NdFeGaAl3 (Pmma)

The starting structure is that of LaCoAl4 (Pmma), with La replaced by Nd, Co replaced by Fe, and the Al on one of its sites replaced by Ga.

Method
VASP relaxed the atoms and the lattice in PBE, with PBE PAW potentials (Al, Fe_pv, Ga_d, Nd_3), a 520 eV cutoff, Gaussian smearing of 0.1 eV and 4×7×4 k-points along the computed cell's own vectors. The spins are collinear and spin–orbit coupling is left out, so no moment has an orbital part. An atom's moment is the part within a sphere round it, so the atoms' moments needn't add up to the cell's.

Computing times, on virtual CPUs of a shared Intel Xeon server
Method | k-points | Work | Runs | Total CPU time
PBE (VASP) | 4×7×4 | 1 cell of 12 atoms, relaxed | 6 | 6.7 h
A total includes any relaxation, mostly from another method's geometry, and further runs for band edges, spin states, other properties or references, whose cells and meshes can differ.

The 4f electrons of Nd are frozen in the core, as in Nd³⁺, so no computed moment includes theirs. By Hund's rules the free ion has 3.27 μB, from spin and orbit together, and a crystal's field can lower that. The PBE formation energy is against the pure elements, each relaxed by the same method, and has no fitted corrections. In a test on known compounds, such values lay typically 0.05 eV per atom from measured enthalpies, and over 0.18 in one case of ten. It doesn't show whether the crystal is stable against other compounds.

Results
Property | Method and value
Net spin moment of the 12-atom cell, without the 4f electrons of Nd | PBE gives 0.00 μB
Formation energy | PBE gives −0.420 eV/atom
Volume | PBE gives 17.94 Å³ per atom

In PBE the state given has no atom with a moment of 0.1 μB or more, and no gap or one of under 0.1 eV. Its spins started with sizes of 3 μB on Fe. The crystal was first relaxed from a start with parallel spins, and two other patterns of signs were then tried at that geometry. Both ended with much the same moments as the first. An order that wasn't tried may lie lower. The relaxation kept the symmetry of the atoms and their starting spins. Any distortions of under 0.02 Å were then averaged out.

Structure
The crystal is orthorhombic, Pmma (No. 51), with a = 7.681 Å, b = 4.052 Å, c = 6.917 Å. These and the sites are of the conventional cell, and the computed one has 12 atoms.

Element | Site | Position | Spin moment in PBE, without the 4f electrons of Nd (μB)
Al | 2f | 1/4, 1/2, 0.0358 | 0.00
Al | 4j | 0.0723, 1/2, 0.6942 | 0.00
Fe | 2e | 3/4, 0, 0.1898 | 0.00
Ga | 2a | 0, 0, 0 | 0.00
Nd | 2e | 1/4, 0, 0.3753 | 0.00